Relaxed structures: V3As

Biaxial strain was applied to V3As in the (110) plane. Positive strain is tensile. The atoms and the rest of the lattice relaxed, so that the only stress is the imposed one.

V3As (Pm-3n), +0.5% biaxial strain in the (110) plane, relaxed in PBEsol (VASP):
{"group": "Cccm", "cell": {"a": 6.587, "b": 6.646, "c": 4.699}, "sites": [["As", "4e", 0.25, 0.25, 0], ["V", "4b", 0, 0.5, 0.25], ["V", "8l", 0.1256, 0.1251, 0.5]]}

V3As (Pm-3n), +1% biaxial strain in the (110) plane, relaxed in PBEsol (VASP):
{"group": "Cccm", "cell": {"a": 6.564, "b": 6.679, "c": 4.723}, "sites": [["As", "4e", 0.25, 0.25, 0], ["V", "4b", 0, 0.5, 0.25], ["V", "8l", 0.1259, 0.1251, 0.5]]}

V3As (Pm-3n), +1.5% biaxial strain in the (110) plane, relaxed in PBEsol (VASP):
{"group": "Cccm", "cell": {"a": 6.542, "b": 6.712, "c": 4.746}, "sites": [["As", "4e", 0.25, 0.25, 0], ["V", "4b", 0, 0.5, 0.25], ["V", "8l", 0.1263, 0.1251, 0.5]]}

V3As (Pm-3n), +1.5% biaxial strain in the (110) plane, other dimensions held, relaxed in PBEsol (VASP):
{"group": "Cccm", "cell": {"a": 6.613, "b": 6.712, "c": 4.746}, "sites": [["As", "4e", 0.25, 0.25, 0], ["V", "4b", 0, 0.5, 0.25], ["V", "8l", 0.1259, 0.1252, 0.5]]}
